Relaxed structures: SrMgOS

In SrMgOS, every Sr atom was replaced by Ca or Ba. Each began in the structure of SrMgOS, and the atoms and the lattice relaxed within its symmetry.

BaMgOS (R3m), held on the lattice of SrMgOS, relaxed in PBEsol (Quantum ESPRESSO):
{"group": "R3m", "cell": {"a": 3.663, "c": 17.895}, "sites": [["Ba", "3a", 0, 0, 0.5153], ["Mg", "3a", 0, 0, 0.9943], ["O", "3a", 0, 0, 0.2611], ["S", "3a", 0, 0, 0.7294]]}
